Relaxed structures: Fe2Co3Ni

Biaxial strain was applied to Fe2Co3Ni in the (100) plane. Positive strain is tensile. Indices refer to the conventional cell of the ordered crystal (Cm). On the hexagonal axes of the simpler crystal in which Co and Ni aren't told apart, (100) is of the type {10-10}. The atoms and the rest of the lattice relaxed, so that the only stress is the imposed one.

Fe2Co3Ni (Cm), +0.75% biaxial strain in the (100) plane, spin-polarized, relaxed in PBE (VASP):
{"group": "Cm", "cell": {"a": 8.362, "b": 4.036, "c": 4.952, "beta": 125.26}, "sites": [["Co", "2a", 0.0055, 0, 0.4906], ["Co", "2a", 0.3337, 0, 0.0069], ["Co", "2a", 0.4951, 0.5, 0.9779], ["Fe", "2a", 0.1624, 0.5, 0.5027], ["Fe", "2a", 0.1707, 0.5, 0.0127], ["Ni", "2a", 0.3326, 0, 0.5092]]}

Fe2Co3Ni (Cm), +1.5% biaxial strain in the (100) plane, spin-polarized, relaxed in PBE (VASP):
{"group": "Cm", "cell": {"a": 8.31, "b": 4.066, "c": 4.989, "beta": 125.29}, "sites": [["Co", "2a", 0.0054, 0, 0.4905], ["Co", "2a", 0.3333, 0, 0.0062], ["Co", "2a", 0.4954, 0.5, 0.9785], ["Fe", "2a", 0.1625, 0.5, 0.5028], ["Fe", "2a", 0.1706, 0.5, 0.0127], ["Ni", "2a", 0.3328, 0, 0.5094]]}

Fe2Co3Ni (Cm), +2.25% biaxial strain in the (100) plane, spin-polarized, relaxed in PBE (VASP):
{"group": "Cm", "cell": {"a": 8.26, "b": 4.096, "c": 5.026, "beta": 125.32}, "sites": [["Co", "2a", 0.0053, 0, 0.4903], ["Co", "2a", 0.3331, 0, 0.0057], ["Co", "2a", 0.4957, 0.5, 0.979], ["Fe", "2a", 0.1626, 0.5, 0.5029], ["Fe", "2a", 0.1704, 0.5, 0.0126], ["Ni", "2a", 0.3329, 0, 0.5096]]}

Fe2Co3Ni (Cm), +2.25% biaxial strain in the (100) plane, other dimensions held, spin-polarized, relaxed in PBE (VASP):
{"group": "Cm", "cell": {"a": 8.483, "b": 4.096, "c": 5.026, "beta": 125.87}, "sites": [["Co", "2a", 0.0059, 0, 0.491], ["Co", "2a", 0.3334, 0, 0.0064], ["Co", "2a", 0.4951, 0.5, 0.9778], ["Fe", "2a", 0.1622, 0.5, 0.5024], ["Fe", "2a", 0.1708, 0.5, 0.0128], ["Ni", "2a", 0.3326, 0, 0.5095]]}
